Relaxed structures: Co3NiCu3

The amount of Mn in Co3NiCu3 was varied, by putting it in place of one Co atom (site 3 of 3) in cells of 28 and 14 atoms. In each cell the atoms and the lattice relaxed.

Co3NiCu3 (R3m), spin-polarized, relaxed in PBEsol:
{"group": "R3m", "cell": {"a": 2.463, "c": 43.094}, "sites": [["Co", "3a", 0, 0, 0.0015], ["Co", "3a", 0, 0, 0.427], ["Co", "3a", 0, 0, 0.5718], ["Cu", "3a", 0, 0, 0.1419], ["Cu", "3a", 0, 0, 0.2865], ["Cu", "3a", 0, 0, 0.8572], ["Ni", "3a", 0, 0, 0.7142]]}

Mn substituting for Co (site 3 of 3) in Co3NiCu3 (R3m), 8.33% Mn, spin-polarized, relaxed in PBEsol:
{"group": "R3m", "cell": {"a": 4.928, "c": 43.197}, "sites": [["Co", "3a", 0, 0, 0.0019], ["Co", "3a", 0, 0, 0.427], ["Co", "9b", 0.0003, 0.5001, 0.0015], ["Co", "9b", 0.0006, 0.5003, 0.4269], ["Co", "9b", 0.1667, 0.3334, 0.9052], ["Cu", "3a", 0, 0, 0.1414], ["Cu", "3a", 0, 0, 0.2862], ["Cu", "3a", 0, 0, 0.8576], ["Cu", "9b", 0.0012, 0.5006, 0.8567], ["Cu", "9b", 0.1669, 0.3337, 0.4751], ["Cu", "9b", 0.1672, 0.3344, 0.6202], ["Mn", "3a", 0, 0, 0.5718], ["Ni", "3a", 0, 0, 0.7142], ["Ni", "9b", 0.1667, 0.3335, 0.0476]]}

Mn substituting for Co (site 3 of 3) in Co3NiCu3 (R3m), 16.7% Mn, spin-polarized, relaxed in PBEsol:
14
Lattice="-1.2319 -2.1338 0 1.2319 -2.1338 0 -1.2319 -0.7113 28.8479" pbc="T T T"
Cu 0 -1.423 2.033
Co 0 -2.845 4.105
Cu -1.232 -2.134 6.172
Cu 0 -1.423 8.271
Co 0 -2.845 10.35
Ni -1.232 -2.134 12.335
Co 0 -1.423 14.325
Cu 0 -2.845 16.413
Mn -1.232 -2.134 18.531
Cu -1.232 -3.556 20.646
Cu 0 -2.845 22.746
Co -1.232 -2.134 24.823
Ni -1.232 -3.556 26.81
Co 0 -2.845 28.799
